Monoclinic Pt4Pd3Au5 from first principles

Pt4Pd3Au5 was derived from PtPd2 (P-3m1) by replacing 62.5% of the Pd by Au in an ordered pattern.

How was it computed?
We optimised the atoms and lattice with plane-wave r2SCAN in our DFT code, keeping the symmetry. For comparison we relaxed it with the hybrid HSE06 (our DFT code) and PBEsol (our DFT code).

Computing times, on virtual CPUs of a shared AMD EPYC server
Method | k-points | One run
r2SCAN (our DFT code) | 6×6×5 | 3.1 min on 1 CPU
PBEsol (our DFT code) | 6×6×5 | 2 min on 1 CPU
r2SCAN-L (VASP) | 6×6×5 | not given
r2SCAN+SOC (our DFT code) | 6×6×5 | 2.4 min on 4 CPUs
HSE06 (our DFT code) | 6×6×5 | 2.3 min on 8 CPUs
HSE12 (our DFT code) | 6×6×5 | 2.2 min on 8 CPUs
One run is the wall time to compute the 12-atom cell from scratch, at fixed geometry with those k-points, plus any analysis of its bands, orbitals and charges, which differs between methods.

HSE06 tends to make a metal's bands too wide and its moments too large, so a GGA is often nearer to measurement. The density of states is a broadened average over interpolated bands, and can be 20% or more from the value at the Fermi level itself.

Where are the atoms?
The crystal is monoclinic (Cm). Its primitive cell in extended XYZ format, in Å:
12
Lattice="-2.8106 4.8681 0 -2.8119 -4.8689 -0.0091 0.0113 0.0065 7.0284" pbc="T T T"
Au -1.39 -0.8 2.361
Au -2.793 1.631 2.361
Au -4.215 -0.811 2.321
Au -2.812 -1.632 4.675
Au -4.225 0.815 4.675
Pd -2.803 -3.241 2.309
Pd -1.402 0.813 4.701
Pd -2.807 3.247 4.719
Pt 0.003 0.011 7.013
Pt -4.214 2.435 -0.001
Pt -1.394 2.431 7.013
Pt -2.792 0.01 7.008

What does the calculation predict?
Property | r2SCAN | HSE06 | PBEsol
Formation energy (eV/atom) | −0.037 | −0.051 | −0.026
Volume per atom (Å³) | 16.03 | 15.98 | 15.66
Bulk modulus (GPa) | n/a | n/a | 219
Density of states within 0.4 eV of E_F (states/eV per atom) | 0.82 | 0.56 | 0.90
Shear modulus (GPa) | n/a | n/a | 51
Debye temperature from elasticity (K) | n/a | n/a | 225

It has no band gap in r2SCAN, and the states at the Fermi level are mainly Pt d and Pd d. It has none in HSE06 or HSE12 either.

What is known of its stability?
At 0 K, r2SCAN finds no imaginary vibration at the zone centre.